Relaxed structures: SiO2

The amount of Se in SiO2 was varied, by putting it in place of one Si atom in cells of 48, 24 and 12 atoms. In each cell the atoms and the lattice relaxed.

SiO2 (P42/mnm), relaxed in rSCAN (VASP):
{"group": "P4_2/mnm", "cell": {"a": 4.176, "c": 2.669}, "sites": [["O", "4f", 0.1941, 0.8059, 0.5], ["Si", "2a", 0, 0, 0]]}

SiO2 (P42/mnm), relaxed in HISS (our DFT code):
{"group": "P4_2/mnm", "cell": {"a": 4.158, "c": 2.651}, "sites": [["O", "4f", 0.194, 0.806, 0.5], ["Si", "2a", 0, 0, 0]]}

Se substituting for Si in SiO2 (P42/mnm), 6.25% Se, relaxed in HSE06 (our DFT code):
{"group": "Fmmm", "cell": {"a": 10.774, "b": 11.878, "c": 11.954}, "sites": [["O", "8i", 0, 0, 0.1647], ["O", "8i", 0, 0, 0.351], ["O", "16j", 0.25, 0.25, 0.0977], ["O", "16m", 0, 0.2468, 0.0958], ["O", "16n", 0.2499, 0, 0.1538], ["O", "16o", 0.123, 0.097, 0.5], ["O", "16o", 0.1405, 0.1015, 0], ["O", "32p", 0.1249, 0.1535, 0.2517], ["Se", "4a", 0, 0, 0], ["Si", "4b", 0, 0, 0.5], ["Si", "8c", 0, 0.25, 0.25], ["Si", "8f", 0.25, 0.25, 0.25], ["Si", "8g", 0.2448, 0, 0.5], ["Si", "16n", 0.1259, 0, 0.2544], ["Si", "16o", 0.1263, 0.2489, 0.5]]}

Se substituting for Si in SiO2 (P42/mnm), 6.25% Se, relaxed in PBEsol (our DFT code):
{"group": "Fmmm", "cell": {"a": 10.843, "b": 11.92, "c": 11.995}, "sites": [["O", "8i", 0, 0, 0.1649], ["O", "8i", 0, 0, 0.3511], ["O", "16j", 0.25, 0.25, 0.0978], ["O", "16m", 0, 0.2467, 0.0959], ["O", "16n", 0.2499, 0, 0.1537], ["O", "16o", 0.123, 0.0971, 0.5], ["O", "16o", 0.1408, 0.1018, 0], ["O", "32p", 0.1249, 0.1534, 0.2517], ["Se", "4a", 0, 0, 0], ["Si", "4b", 0, 0, 0.5], ["Si", "8c", 0, 0.25, 0.25], ["Si", "8f", 0.25, 0.25, 0.25], ["Si", "8g", 0.2448, 0, 0.5], ["Si", "16n", 0.126, 0, 0.2544], ["Si", "16o", 0.1263, 0.2489, 0.5]]}

Se substituting for Si in SiO2 (P42/mnm), 6.25% Se, relaxed in r2SCAN (our DFT code):
{"group": "Fmmm", "cell": {"a": 10.808, "b": 11.893, "c": 11.971}, "sites": [["O", "8i", 0, 0, 0.1651], ["O", "8i", 0, 0, 0.3512], ["O", "16j", 0.25, 0.25, 0.0978], ["O", "16m", 0, 0.2467, 0.0959], ["O", "16n", 0.25, 0, 0.3463], ["O", "16o", 0.123, 0.0971, 0.5], ["O", "16o", 0.1411, 0.1018, 0], ["O", "32p", 0.1249, 0.1534, 0.2517], ["Se", "4a", 0, 0, 0], ["Si", "4b", 0, 0, 0.5], ["Si", "8c", 0, 0.25, 0.25], ["Si", "8f", 0.25, 0.25, 0.25], ["Si", "8g", 0.2447, 0, 0.5], ["Si", "16n", 0.126, 0, 0.2545], ["Si", "16o", 0.1263, 0.2489, 0.5]]}

Se substituting for Si in SiO2 (P42/mnm), 6.25% Se, relaxed in HISS (our DFT code):
{"group": "Fmmm", "cell": {"a": 10.73, "b": 11.812, "c": 11.888}, "sites": [["O", "8i", 0, 0, 0.1645], ["O", "8i", 0, 0, 0.3511], ["O", "16j", 0.25, 0.25, 0.0978], ["O", "16m", 0, 0.2468, 0.0959], ["O", "16n", 0.25, 0, 0.3463], ["O", "16o", 0.123, 0.0971, 0.5], ["O", "16o", 0.1403, 0.1015, 0], ["O", "32p", 0.1249, 0.1534, 0.2517], ["Se", "4a", 0, 0, 0], ["Si", "4b", 0, 0, 0.5], ["Si", "8c", 0, 0.25, 0.25], ["Si", "8f", 0.25, 0.25, 0.25], ["Si", "8g", 0.2448, 0, 0.5], ["Si", "16n", 0.1259, 0, 0.2543], ["Si", "16o", 0.1264, 0.2489, 0.5]]}

Se substituting for Si in SiO2 (P42/mnm), 12.5% Se, relaxed in HSE06 (our DFT code):
{"group": "Immm", "cell": {"a": 5.975, "b": 6.057, "c": 10.88}, "sites": [["O", "4g", 0, 0.3211, 0], ["O", "4h", 0, 0.3112, 0.5], ["O", "8l", 0, 0.3068, 0.2481], ["O", "8m", 0.1913, 0, 0.3774], ["O", "8m", 0.2032, 0, 0.1407], ["Se", "2a", 0, 0, 0], ["Si", "2c", 0, 0, 0.5], ["Si", "4i", 0, 0, 0.2554], ["Si", "4j", 0, 0.5, 0.1267], ["Si", "4j", 0, 0.5, 0.3718]]}

Se substituting for Si in SiO2 (P42/mnm), 12.5% Se, relaxed in PBEsol (our DFT code):
{"group": "Immm", "cell": {"a": 5.996, "b": 6.077, "c": 10.951}, "sites": [["O", "4g", 0, 0.3215, 0], ["O", "4h", 0, 0.3109, 0.5], ["O", "8l", 0, 0.3065, 0.2482], ["O", "8m", 0.1916, 0, 0.3773], ["O", "8m", 0.2036, 0, 0.141], ["Se", "2a", 0, 0, 0], ["Si", "2c", 0, 0, 0.5], ["Si", "4i", 0, 0, 0.2554], ["Si", "4j", 0, 0.5, 0.1269], ["Si", "4j", 0, 0.5, 0.372]]}

Se substituting for Si in SiO2 (P42/mnm), 12.5% Se, relaxed in r2SCAN (our DFT code):
{"group": "Immm", "cell": {"a": 5.983, "b": 6.066, "c": 10.919}, "sites": [["O", "4g", 0, 0.3217, 0], ["O", "4h", 0, 0.3111, 0.5], ["O", "8l", 0, 0.3066, 0.248], ["O", "8m", 0.1914, 0, 0.3774], ["O", "8m", 0.2039, 0, 0.1413], ["Se", "2a", 0, 0, 0], ["Si", "2c", 0, 0, 0.5], ["Si", "4i", 0, 0, 0.2555], ["Si", "4j", 0, 0.5, 0.1268], ["Si", "4j", 0, 0.5, 0.3719]]}

Se substituting for Si in SiO2 (P42/mnm), 12.5% Se, relaxed in HISS (our DFT code):
{"group": "Immm", "cell": {"a": 5.94, "b": 6.022, "c": 10.836}, "sites": [["O", "4g", 0, 0.3208, 0], ["O", "4h", 0, 0.3109, 0.5], ["O", "8l", 0, 0.3065, 0.2481], ["O", "8m", 0.1916, 0, 0.3774], ["O", "8m", 0.2033, 0, 0.1405], ["Se", "2a", 0, 0, 0], ["Si", "2c", 0, 0, 0.5], ["Si", "4i", 0, 0, 0.2554], ["Si", "4j", 0, 0.5, 0.1266], ["Si", "4j", 0, 0.5, 0.3718]]}

Se substituting for Si in SiO2 (P42/mnm), 25% Se, relaxed in HSE06 (our DFT code):
{"group": "Immm", "cell": {"a": 5.58, "b": 6.015, "c": 6.192}, "sites": [["O", "4i", 0, 0, 0.3191], ["O", "4j", 0, 0.5, 0.1857], ["O", "8n", 0.2239, 0.2991, 0.5], ["Se", "2a", 0, 0, 0], ["Si", "2b", 0, 0.5, 0.5], ["Si", "4f", 0.248, 0, 0.5]]}

Se substituting for Si in SiO2 (P42/mnm), 25% Se, relaxed in PBEsol (our DFT code):
{"group": "Immm", "cell": {"a": 5.618, "b": 6.037, "c": 6.211}, "sites": [["O", "4i", 0, 0, 0.3195], ["O", "4j", 0, 0.5, 0.1861], ["O", "8n", 0.2234, 0.2986, 0.5], ["Se", "2a", 0, 0, 0], ["Si", "2b", 0, 0.5, 0.5], ["Si", "4f", 0.2485, 0, 0.5]]}

Se substituting for Si in SiO2 (P42/mnm), 25% Se, relaxed in r2SCAN (our DFT code):
{"group": "Immm", "cell": {"a": 5.606, "b": 6.023, "c": 6.204}, "sites": [["O", "4i", 0, 0, 0.3197], ["O", "4j", 0, 0.5, 0.1858], ["O", "8n", 0.2229, 0.2985, 0.5], ["Se", "2a", 0, 0, 0], ["Si", "2b", 0, 0.5, 0.5], ["Si", "4f", 0.2483, 0, 0.5]]}

Se substituting for Si in SiO2 (P42/mnm), 25% Se, relaxed in LDA (GPAW):
{"group": "Immm", "cell": {"a": 5.609, "b": 6.0, "c": 6.162}, "sites": [["O", "4i", 0, 0, 0.3188], ["O", "4j", 0, 0.5, 0.1871], ["O", "8n", 0.224, 0.2982, 0.5], ["Se", "2a", 0, 0, 0], ["Si", "2b", 0, 0.5, 0.5], ["Si", "4f", 0.2487, 0, 0.5]]}

Se substituting for Si in SiO2 (P42/mnm), 25% Se, relaxed in rSCAN (VASP):
{"group": "Immm", "cell": {"a": 5.606, "b": 6.009, "c": 6.19}, "sites": [["O", "4i", 0, 0, 0.3195], ["O", "4j", 0, 0.5, 0.186], ["O", "8n", 0.223, 0.2984, 0.5], ["Se", "2a", 0, 0, 0], ["Si", "2b", 0, 0.5, 0.5], ["Si", "4f", 0.2483, 0, 0.5]]}

Se substituting for Si in SiO2 (P42/mnm), 25% Se, relaxed in HISS (our DFT code):
{"group": "Immm", "cell": {"a": 5.557, "b": 5.977, "c": 6.153}, "sites": [["O", "4i", 0, 0, 0.3186], ["O", "4j", 0, 0.5, 0.1861], ["O", "8n", 0.2242, 0.2989, 0.5], ["Se", "2a", 0, 0, 0], ["Si", "2b", 0, 0.5, 0.5], ["Si", "4f", 0.2478, 0, 0.5]]}
